Relaxed structures: Na2InGaSe4

In Na2InGaSe4, every Se atom was replaced by S or Te. Each began in the structure of Na2InGaSe4, and the atoms and the lattice relaxed within its symmetry.

Na2InGaSe4 (I-4), relaxed in WC (SIESTA):
{"group": "I-4", "cell": {"a": 6.801, "c": 9.807}, "sites": [["Ga", "2c", 0, 0.5, 0.25], ["In", "2b", 0, 0, 0.5], ["Na", "2a", 0, 0, 0], ["Na", "2d", 0, 0.5, 0.75], ["Se", "8g", 0.2049, 0.2636, 0.3695]]}

Na2InGaS4 (I-4), relaxed in WC (SIESTA):
{"group": "I-4", "cell": {"a": 6.502, "c": 9.302}, "sites": [["Ga", "2c", 0, 0.5, 0.25], ["In", "2b", 0, 0, 0.5], ["Na", "2a", 0, 0, 0], ["Na", "2d", 0, 0.5, 0.75], ["S", "8g", 0.2016, 0.2646, 0.3692]]}

Na2InGaTe4 (I-4), relaxed in PBEsol (our DFT code):
{"group": "I-4", "cell": {"a": 7.195, "c": 10.909}, "sites": [["Ga", "2c", 0, 0.5, 0.25], ["In", "2b", 0, 0, 0.5], ["Na", "2a", 0, 0, 0], ["Na", "2d", 0, 0.5, 0.75], ["Te", "8g", 0.2056, 0.262, 0.3697]]}

Na2InGaTe4 (I-4), relaxed in WC (SIESTA):
{"group": "I-4", "cell": {"a": 7.267, "c": 10.807}, "sites": [["Ga", "2c", 0, 0.5, 0.25], ["In", "2b", 0, 0, 0.5], ["Na", "2a", 0, 0, 0], ["Na", "2d", 0, 0.5, 0.75], ["Te", "8g", 0.2072, 0.262, 0.3699]]}

Na2InGaS4 (I-4), held on the lattice of Na2InGaSe4, relaxed in r2SCAN (our DFT code):
{"group": "I-4", "cell": {"a": 6.695, "c": 10.139}, "sites": [["Ga", "2c", 0, 0.5, 0.25], ["In", "2b", 0, 0, 0.5], ["Na", "2a", 0, 0, 0], ["Na", "2d", 0, 0.5, 0.75], ["S", "8g", 0.182, 0.2654, 0.3699]]}

Na2InGaS4 (I-4), held on the lattice of Na2InGaSe4, relaxed in PBEsol (our DFT code):
{"group": "I-4", "cell": {"a": 6.71, "c": 9.951}, "sites": [["Ga", "2c", 0, 0.5, 0.25], ["In", "2b", 0, 0, 0.5], ["Na", "2a", 0, 0, 0], ["Na", "2d", 0, 0.5, 0.75], ["S", "8g", 0.1824, 0.265, 0.3699]]}

Na2InGaS4 (I-4), held on the lattice of Na2InGaSe4, relaxed in WC (SIESTA):
{"group": "I-4", "cell": {"a": 6.801, "c": 9.807}, "sites": [["Ga", "2c", 0, 0.5, 0.25], ["In", "2b", 0, 0, 0.5], ["Na", "2a", 0, 0, 0], ["Na", "2d", 0, 0.5, 0.75], ["S", "8g", 0.1842, 0.2649, 0.3703]]}
